Relaxed structures: SrTi2HfO6

In SrTi2HfO6, every Hf atom was replaced by Zr or Sn. Each began in the structure of SrTi2HfO6, and the atoms and the lattice relaxed within its symmetry.

SrTi2ZrO6 (P4/mmm), unstable to distortion according to a learned potential, relaxed in r2SCAN (VASP):
{"group": "P4/mmm", "cell": {"a": 3.89, "c": 7.661}, "sites": [["O", "1a", 0, 0, 0], ["O", "1b", 0, 0, 0.5], ["O", "4i", 0, 0.5, 0.2766], ["Sr", "1c", 0.5, 0.5, 0], ["Ti", "2g", 0, 0, 0.2569], ["Zr", "1d", 0.5, 0.5, 0.5]]}

SrTi2SnO6 (P4/mmm), unstable to distortion according to a learned potential, relaxed in r2SCAN (VASP):
{"group": "P4/mmm", "cell": {"a": 3.916, "c": 7.839}, "sites": [["O", "1a", 0, 0, 0], ["O", "1b", 0, 0, 0.5], ["O", "4i", 0, 0.5, 0.247], ["Sn", "1d", 0.5, 0.5, 0.5], ["Sr", "1c", 0.5, 0.5, 0], ["Ti", "2g", 0, 0, 0.2495]]}
